Relaxed structures: GaAlBN3

In GaAlBN3, every Ga atom was replaced by Sc, Y or In. Each began in the structure of GaAlBN3, and the atoms and the lattice relaxed within its symmetry.

GaAlBN3 (P3m1), unstable to distortion according to a learned potential, relaxed in AM05 (ABINIT):
{"group": "P3m1", "cell": {"a": 2.962, "c": 7.303}, "sites": [["Al", "1b", "1/3", "2/3", 0.3177], ["B", "1a", 0, 0, 0.015], ["Ga", "1c", "2/3", "1/3", 0.6795], ["N", "1a", 0, 0, 0.2225], ["N", "1b", "1/3", "2/3", 0.5712], ["N", "1c", "2/3", "1/3", 0.9442]]}

GaAlBN3 (P3m1), unstable to distortion according to a learned potential, relaxed in r2SCAN+rVV10 (our DFT code):
{"group": "P3m1", "cell": {"a": 2.963, "c": 7.281}, "sites": [["Al", "1b", "1/3", "2/3", 0.3175], ["B", "1a", 0, 0, 0.0158], ["Ga", "1c", "2/3", "1/3", 0.6789], ["N", "1a", 0, 0, 0.2234], ["N", "1b", "1/3", "2/3", 0.5708], ["N", "1c", "2/3", "1/3", 0.9436]]}

GaAlBN3 (P3m1), unstable to distortion according to a learned potential, relaxed in LDA (CP2K):
{"group": "P3m1", "cell": {"a": 2.941, "c": 7.256}, "sites": [["Al", "1b", "1/3", "2/3", 0.3175], ["B", "1a", 0, 0, 0.0153], ["Ga", "1c", "2/3", "1/3", 0.6793], ["N", "1a", 0, 0, 0.2232], ["N", "1b", "1/3", "2/3", 0.57], ["N", "1c", "2/3", "1/3", 0.9446]]}

ScAlBN3 (P3m1), unstable to distortion according to a learned potential, relaxed in r2SCAN (our DFT code):
{"group": "P3m1", "cell": {"a": 3.053, "c": 7.586}, "sites": [["Al", "1b", "1/3", "2/3", 0.3101], ["B", "1a", 0, 0, 0.026], ["N", "1a", 0, 0, 0.2252], ["N", "1b", "1/3", "2/3", 0.5549], ["N", "1c", "2/3", "1/3", 0.9561], ["Sc", "1c", "2/3", "1/3", 0.6777]]}

ScAlBN3 (P3m1), unstable to distortion according to a learned potential, relaxed in AM05 (ABINIT):
{"group": "P3m1", "cell": {"a": 3.037, "c": 7.588}, "sites": [["Al", "1b", "1/3", "2/3", 0.3106], ["B", "1a", 0, 0, 0.0244], ["N", "1a", 0, 0, 0.2244], ["N", "1b", "1/3", "2/3", 0.556], ["N", "1c", "2/3", "1/3", 0.9563], ["Sc", "1c", "2/3", "1/3", 0.6784]]}

ScAlBN3 (P3m1), unstable to distortion according to a learned potential, relaxed in r2SCAN+rVV10 (our DFT code):
{"group": "P3m1", "cell": {"a": 3.047, "c": 7.579}, "sites": [["Al", "1b", "1/3", "2/3", 0.3101], ["B", "1a", 0, 0, 0.0257], ["N", "1a", 0, 0, 0.2252], ["N", "1b", "1/3", "2/3", 0.5548], ["N", "1c", "2/3", "1/3", 0.9562], ["Sc", "1c", "2/3", "1/3", 0.678]]}

ScAlBN3 (P3m1), unstable to distortion according to a learned potential, relaxed in LDA (CP2K):
{"group": "P3m1", "cell": {"a": 3.008, "c": 7.541}, "sites": [["Al", "1b", "1/3", "2/3", 0.3106], ["B", "1a", 0, 0, 0.024], ["N", "1a", 0, 0, 0.2247], ["N", "1b", "1/3", "2/3", 0.5554], ["N", "1c", "2/3", "1/3", 0.9565], ["Sc", "1c", "2/3", "1/3", 0.6788]]}

YAlBN3 (P3m1), unstable to distortion according to a learned potential, relaxed in r2SCAN (our DFT code):
{"group": "P3m1", "cell": {"a": 3.147, "c": 7.873}, "sites": [["Al", "1b", "1/3", "2/3", 0.3036], ["B", "1a", 0, 0, 0.0358], ["N", "1a", 0, 0, 0.2262], ["N", "1b", "1/3", "2/3", 0.5389], ["N", "1c", "2/3", "1/3", 0.9674], ["Y", "1c", "2/3", "1/3", 0.678]]}

YAlBN3 (P3m1), unstable to distortion according to a learned potential, relaxed in PBEsol (our DFT code):
{"group": "P3m1", "cell": {"a": 3.129, "c": 7.872}, "sites": [["Al", "1b", "1/3", "2/3", 0.3037], ["B", "1a", 0, 0, 0.0342], ["N", "1a", 0, 0, 0.2255], ["N", "1b", "1/3", "2/3", 0.54], ["N", "1c", "2/3", "1/3", 0.9676], ["Y", "1c", "2/3", "1/3", 0.679]]}

YAlBN3 (P3m1), unstable to distortion according to a learned potential, relaxed in AM05 (ABINIT):
{"group": "P3m1", "cell": {"a": 3.128, "c": 7.876}, "sites": [["Al", "1b", "1/3", "2/3", 0.3038], ["B", "1a", 0, 0, 0.0341], ["N", "1a", 0, 0, 0.2257], ["N", "1b", "1/3", "2/3", 0.54], ["N", "1c", "2/3", "1/3", 0.9676], ["Y", "1c", "2/3", "1/3", 0.6787]]}

YAlBN3 (P3m1), unstable to distortion according to a learned potential, relaxed in r2SCAN+rVV10 (our DFT code):
{"group": "P3m1", "cell": {"a": 3.138, "c": 7.869}, "sites": [["Al", "1b", "1/3", "2/3", 0.3037], ["B", "1a", 0, 0, 0.0355], ["N", "1a", 0, 0, 0.2262], ["N", "1b", "1/3", "2/3", 0.5388], ["N", "1c", "2/3", "1/3", 0.9674], ["Y", "1c", "2/3", "1/3", 0.6784]]}

YAlBN3 (P3m1), unstable to distortion according to a learned potential, relaxed in LDA (CP2K):
{"group": "P3m1", "cell": {"a": 3.093, "c": 7.832}, "sites": [["Al", "1b", "1/3", "2/3", 0.3041], ["B", "1a", 0, 0, 0.0335], ["N", "1a", 0, 0, 0.2257], ["N", "1b", "1/3", "2/3", 0.5396], ["N", "1c", "2/3", "1/3", 0.9676], ["Y", "1c", "2/3", "1/3", 0.6795]]}

InAlBN3 (P3m1), unstable to distortion according to a learned potential, relaxed in r2SCAN (our DFT code):
{"group": "P3m1", "cell": {"a": 3.077, "c": 7.707}, "sites": [["Al", "1b", "1/3", "2/3", 0.3098], ["B", "1a", 0, 0, 0.0294], ["In", "1c", "2/3", "1/3", 0.6827], ["N", "1a", 0, 0, 0.2226], ["N", "1b", "1/3", "2/3", 0.5453], ["N", "1c", "2/3", "1/3", 0.9602]]}

InAlBN3 (P3m1), unstable to distortion according to a learned potential, relaxed in PBEsol (our DFT code):
{"group": "P3m1", "cell": {"a": 3.066, "c": 7.717}, "sites": [["Al", "1b", "1/3", "2/3", 0.31], ["B", "1a", 0, 0, 0.028], ["In", "1c", "2/3", "1/3", 0.6839], ["N", "1a", 0, 0, 0.2216], ["N", "1b", "1/3", "2/3", 0.5459], ["N", "1c", "2/3", "1/3", 0.9607]]}

InAlBN3 (P3m1), unstable to distortion according to a learned potential, relaxed in AM05 (ABINIT):
{"group": "P3m1", "cell": {"a": 3.066, "c": 7.723}, "sites": [["Al", "1b", "1/3", "2/3", 0.3098], ["B", "1a", 0, 0, 0.028], ["In", "1c", "2/3", "1/3", 0.6839], ["N", "1a", 0, 0, 0.2217], ["N", "1b", "1/3", "2/3", 0.5457], ["N", "1c", "2/3", "1/3", 0.9608]]}

InAlBN3 (P3m1), unstable to distortion according to a learned potential, relaxed in r2SCAN+rVV10 (our DFT code):
{"group": "P3m1", "cell": {"a": 3.069, "c": 7.702}, "sites": [["Al", "1b", "1/3", "2/3", 0.3099], ["B", "1a", 0, 0, 0.0291], ["In", "1c", "2/3", "1/3", 0.6831], ["N", "1a", 0, 0, 0.2225], ["N", "1b", "1/3", "2/3", 0.5452], ["N", "1c", "2/3", "1/3", 0.9602]]}

InAlBN3 (P3m1), unstable to distortion according to a learned potential, relaxed in LDA (CP2K):
{"group": "P3m1", "cell": {"a": 3.044, "c": 7.679}, "sites": [["Al", "1b", "1/3", "2/3", 0.3099], ["B", "1a", 0, 0, 0.0281], ["In", "1c", "2/3", "1/3", 0.684], ["N", "1a", 0, 0, 0.2221], ["N", "1b", "1/3", "2/3", 0.5447], ["N", "1c", "2/3", "1/3", 0.9611]]}

InAlBN3 (P3m1), held on the lattice of GaAlBN3, relaxed in r2SCAN (our DFT code):
{"group": "P3m1", "cell": {"a": 2.969, "c": 7.288}, "sites": [["Al", "1b", "1/3", "2/3", 0.3073], ["B", "1a", 0, 0, 0.0258], ["In", "1c", "2/3", "1/3", 0.6847], ["N", "1a", 0, 0, 0.2243], ["N", "1b", "1/3", "2/3", 0.545], ["N", "1c", "2/3", "1/3", 0.9629]]}

InAlBN3 (P3m1), held on the lattice of GaAlBN3, relaxed in PBEsol (our DFT code):
{"group": "P3m1", "cell": {"a": 2.964, "c": 7.303}, "sites": [["Al", "1b", "1/3", "2/3", 0.3075], ["B", "1a", 0, 0, 0.0245], ["In", "1c", "2/3", "1/3", 0.6857], ["N", "1a", 0, 0, 0.2233], ["N", "1b", "1/3", "2/3", 0.5456], ["N", "1c", "2/3", "1/3", 0.9633]]}

InAlBN3 (P3m1), held on the lattice of GaAlBN3, relaxed in AM05 (ABINIT):
{"group": "P3m1", "cell": {"a": 2.962, "c": 7.303}, "sites": [["Al", "1b", "1/3", "2/3", 0.3074], ["B", "1a", 0, 0, 0.0244], ["In", "1c", "2/3", "1/3", 0.6858], ["N", "1a", 0, 0, 0.2235], ["N", "1b", "1/3", "2/3", 0.5456], ["N", "1c", "2/3", "1/3", 0.9634]]}

InAlBN3 (P3m1), held on the lattice of GaAlBN3, relaxed in r2SCAN+rVV10 (our DFT code):
{"group": "P3m1", "cell": {"a": 2.963, "c": 7.281}, "sites": [["Al", "1b", "1/3", "2/3", 0.3073], ["B", "1a", 0, 0, 0.0256], ["In", "1c", "2/3", "1/3", 0.685], ["N", "1a", 0, 0, 0.2242], ["N", "1b", "1/3", "2/3", 0.545], ["N", "1c", "2/3", "1/3", 0.9629]]}

InAlBN3 (P3m1), held on the lattice of GaAlBN3, relaxed in LDA (CP2K):
{"group": "P3m1", "cell": {"a": 2.941, "c": 7.256}, "sites": [["Al", "1b", "1/3", "2/3", 0.3072], ["B", "1a", 0, 0, 0.025], ["In", "1c", "2/3", "1/3", 0.6858], ["N", "1a", 0, 0, 0.2241], ["N", "1b", "1/3", "2/3", 0.544], ["N", "1c", "2/3", "1/3", 0.9639]]}
